Relaxed structures: Ta2NbMo3

In Ta2NbMo3, a fraction x of the Mo atoms was replaced by W. Every composition used one cell of 12 atoms with 6 of these sites, and the atoms and the lattice relaxed.

Ta2NbMo3 (P4/mmm), relaxed in MS0 (VASP):
{"group": "P4/mmm", "cell": {"a": 3.205, "c": 9.594}, "sites": [["Mo", "1d", 0.5, 0.5, 0.5], ["Mo", "2h", 0.5, 0.5, 0.1669], ["Nb", "1a", 0, 0, 0], ["Ta", "2g", 0, 0, 0.3337]]}

Ta2NbMo3 (P4/mmm), relaxed in HSE06 (our DFT code):
{"group": "P4/mmm", "cell": {"a": 3.209, "c": 9.603}, "sites": [["Mo", "1d", 0.5, 0.5, 0.5], ["Mo", "2h", 0.5, 0.5, 0.1658], ["Nb", "1a", 0, 0, 0], ["Ta", "2g", 0, 0, 0.3335]]}

Ta2NbMo3 (P4/mmm), relaxed in HSEsol (our DFT code):
{"group": "P4/mmm", "cell": {"a": 3.188, "c": 9.54}, "sites": [["Mo", "1d", 0.5, 0.5, 0.5], ["Mo", "2h", 0.5, 0.5, 0.1659], ["Nb", "1a", 0, 0, 0], ["Ta", "2g", 0, 0, 0.3335]]}

Ta4Nb2Mo5W (I4/mmm), relaxed in PBEsol (our DFT code):
{"group": "I4/mmm", "cell": {"a": 4.523, "c": 19.162}, "sites": [["Mo", "2a", 0, 0, 0], ["Mo", "4e", 0, 0, 0.1672], ["Mo", "4e", 0, 0, 0.3334], ["Nb", "4d", 0, 0.5, 0.25], ["Ta", "8g", 0, 0.5, 0.0836], ["W", "2b", 0, 0, 0.5]]}

Ta4Nb2Mo3W3 (I4/mmm), relaxed in PBEsol (our DFT code):
{"group": "I4/mmm", "cell": {"a": 4.529, "c": 19.188}, "sites": [["Mo", "2a", 0, 0, 0], ["Mo", "4e", 0, 0, 0.3332], ["Nb", "4d", 0, 0.5, 0.25], ["Ta", "8g", 0, 0.5, 0.0833], ["W", "2b", 0, 0, 0.5], ["W", "4e", 0, 0, 0.1669]]}

Ta4Nb2Mo3W3 (I4/mmm), relaxed in MS0 (VASP):
{"group": "I4/mmm", "cell": {"a": 4.533, "c": 19.198}, "sites": [["Mo", "2a", 0, 0, 0], ["Mo", "4e", 0, 0, 0.3335], ["Nb", "4d", 0, 0.5, 0.25], ["Ta", "8g", 0, 0.5, 0.0832], ["W", "2b", 0, 0, 0.5], ["W", "4e", 0, 0, 0.1666]]}

Ta4Nb2Mo3W3 (I4/mmm), relaxed in HSE06 (our DFT code):
{"group": "I4/mmm", "cell": {"a": 4.546, "c": 19.274}, "sites": [["Mo", "2a", 0, 0, 0], ["Mo", "4e", 0, 0, 0.3329], ["Nb", "4d", 0, 0.5, 0.25], ["Ta", "8g", 0, 0.5, 0.0832], ["W", "2b", 0, 0, 0.5], ["W", "4e", 0, 0, 0.1672]]}

Ta4Nb2Mo3W3 (I4/mmm), relaxed in HSEsol (our DFT code):
{"group": "I4/mmm", "cell": {"a": 4.517, "c": 19.144}, "sites": [["Mo", "2a", 0, 0, 0], ["Mo", "4e", 0, 0, 0.333], ["Nb", "4d", 0, 0.5, 0.25], ["Ta", "8g", 0, 0.5, 0.0833], ["W", "2b", 0, 0, 0.5], ["W", "4e", 0, 0, 0.1671]]}

Ta4Nb2MoW5 (I4mm), relaxed in PBEsol (our DFT code):
{"group": "I4mm", "cell": {"a": 4.535, "c": 19.212}, "sites": [["Mo", "2a", 0, 0, 0.5831], ["Nb", "4b", 0, 0.5, 0.0003], ["Ta", "4b", 0, 0.5, 0.1664], ["Ta", "4b", 0, 0.5, 0.3333], ["W", "2a", 0, 0, 0.0831], ["W", "2a", 0, 0, 0.2497], ["W", "2a", 0, 0, 0.4167], ["W", "2a", 0, 0, 0.7502], ["W", "2a", 0, 0, 0.9172]]}

Ta2NbW3 (P4/mmm), relaxed in MS0 (VASP):
{"group": "P4/mmm", "cell": {"a": 3.207, "c": 9.602}, "sites": [["Nb", "1a", 0, 0, 0], ["Ta", "2g", 0, 0, 0.3337], ["W", "1d", 0.5, 0.5, 0.5], ["W", "2h", 0.5, 0.5, 0.1669]]}

Ta2NbW3 (P4/mmm), relaxed in HSE06 (our DFT code):
{"group": "P4/mmm", "cell": {"a": 3.223, "c": 9.657}, "sites": [["Nb", "1a", 0, 0, 0], ["Ta", "2g", 0, 0, 0.3335], ["W", "1d", 0.5, 0.5, 0.5], ["W", "2h", 0.5, 0.5, 0.1657]]}
